Relaxed structures: Y3AgAl3Ge2

Films of Y3AgAl3Ge2 with (10-10) faces were cut to different thicknesses. Each has the bulk's composition, and bare surfaces. Indices refer to the conventional cell of the ordered crystal (P-62m). The in-plane lattice was held at the bulk's, and all atoms relaxed.

Y3AgAl3Ge2 (P-62m), relaxed in PBEsol:
{"group": "P-62m", "cell": {"a": 6.975, "c": 4.242}, "sites": [["Ag", "1a", 0, 0, 0], ["Al", "3g", 0, 0.7608, 0.5], ["Ge", "2d", "1/3", "2/3", 0.5], ["Y", "3f", 0, 0.4154, 0]]}

The (10-10) surface of Y3AgAl3Ge2 (P-62m), 6.0 Å film, relaxed in r2SCAN:
9
Lattice="4.2778 0 0 0 7.0335 0 0 0 18.0193" pbc="T T F"
Y 0 1.985 6.537
Ge 2.139 0.076 6.95
Al 2.139 4.389 7.561
Al 2.139 1.777 9.01
Ag 0 3.497 9.01
Y 0 6.442 9.01
Al 2.139 4.389 10.458
Ge 2.139 0.076 11.069
Y 0 1.985 11.482

The (10-10) surface of Y3AgAl3Ge2 (P-62m), 6.0 Å film, relaxed in PBEsol:
9
Lattice="4.242 0 0 0 6.9755 0 0 0 18.0193" pbc="T T F"
Y 0 1.973 6.56
Ge 2.121 0.07 6.956
Al 2.121 4.358 7.557
Al 2.121 1.757 9.01
Ag 0 3.467 9.01
Y 0 6.389 9.01
Al 2.121 4.358 10.462
Ge 2.121 0.07 11.063
Y 0 1.973 11.459

The (10-10) surface of Y3AgAl3Ge2 (P-62m), 12.1 Å film, relaxed in r2SCAN:
18
Lattice="4.2778 0 0 0 7.0335 0 0 0 24.0604" pbc="T T F"
Y 0 2.086 6.552
Ge 2.139 0.152 6.96
Al 2.139 4.386 7.523
Y 0 6.413 8.919
Al 2.139 1.794 9.029
Ag 0 3.49 9.086
Al 2.139 4.325 10.407
Ge 2.139 7.018 11.012
Y 0 1.987 11.575
Y 0 5.504 12.486
Ge 2.139 3.501 13.048
Al 2.139 0.808 13.653
Al 2.139 5.31 15.031
Ag 0 7.006 14.974
Y 0 2.896 15.141
Al 2.139 0.869 16.537
Ge 2.139 3.669 17.1
Y 0 5.603 17.508

The (10-10) surface of Y3AgAl3Ge2 (P-62m), 12.1 Å film, relaxed in PBEsol:
18
Lattice="4.242 0 0 0 6.9755 0 0 0 24.0604" pbc="T T F"
Y 0 2.057 6.599
Ge 2.121 0.134 6.994
Al 2.121 4.352 7.542
Al 2.121 1.779 9.044
Y 0 6.367 8.961
Ag 0 3.466 9.103
Al 2.121 4.296 10.441
Ge 2.121 6.964 11.021
Y 0 1.975 11.574
Y 0 5.463 12.486
Ge 2.121 3.476 13.04
Al 2.121 0.808 13.62
Al 2.121 5.267 15.016
Ag 0 6.953 14.957
Y 0 2.88 15.099
Al 2.121 0.864 16.519
Ge 2.121 3.621 17.066
Y 0 5.545 17.461

The (10-10) surface of Y3AgAl3Ge2 (P-62m), 18.1 Å film, relaxed in r2SCAN:
27
Lattice="4.2778 0 0 0 7.0335 0 0 0 30.1014" pbc="T T F"
Y 0 2.105 6.523
Ge 2.139 0.178 6.93
Al 2.139 4.425 7.507
Y 0 6.443 8.892
Al 2.139 1.822 9.001
Ag 0 3.524 9.041
Al 2.139 4.369 10.388
Ge 2.139 7.025 10.99
Y 0 2.02 11.52
Y 0 5.523 12.513
Ge 2.139 3.463 13.029
Al 2.139 0.766 13.608
Y 0 2.863 15.051
Al 2.139 5.31 15.051
Ag 0 6.972 15.051
Al 2.139 0.766 16.493
Ge 2.139 3.463 17.073
Y 0 5.523 17.588
Y 0 2.02 18.581
Ge 2.139 7.025 19.111
Al 2.139 4.369 19.713
Al 2.139 1.822 21.1
Ag 0 3.524 21.06
Y 0 6.443 21.21
Al 2.139 4.425 22.594
Ge 2.139 0.178 23.172
Y 0 2.105 23.579

The (10-10) surface of Y3AgAl3Ge2 (P-62m), 18.1 Å film, relaxed in PBEsol:
27
Lattice="4.242 0 0 0 6.9755 0 0 0 30.1014" pbc="T T F"
Y 0 2.081 6.595
Ge 2.121 0.163 6.985
Al 2.121 4.391 7.554
Al 2.121 1.804 9.044
Y 0 6.395 8.952
Ag 0 3.495 9.089
Al 2.121 4.336 10.443
Ge 2.121 6.966 11.022
Y 0 2 11.551
Y 0 5.477 12.531
Ge 2.121 3.436 13.043
Al 2.121 0.772 13.613
Y 0 2.848 15.051
Al 2.121 5.258 15.051
Ag 0 6.917 15.051
Al 2.121 0.772 16.488
Ge 2.121 3.436 17.058
Y 0 5.477 17.57
Y 0 2 18.551
Ge 2.121 6.966 19.08
Al 2.121 4.336 19.658
Ag 0 3.495 21.013
Al 2.121 1.804 21.057
Y 0 6.395 21.15
Al 2.121 4.391 22.548
Ge 2.121 0.163 23.116
Y 0 2.081 23.506
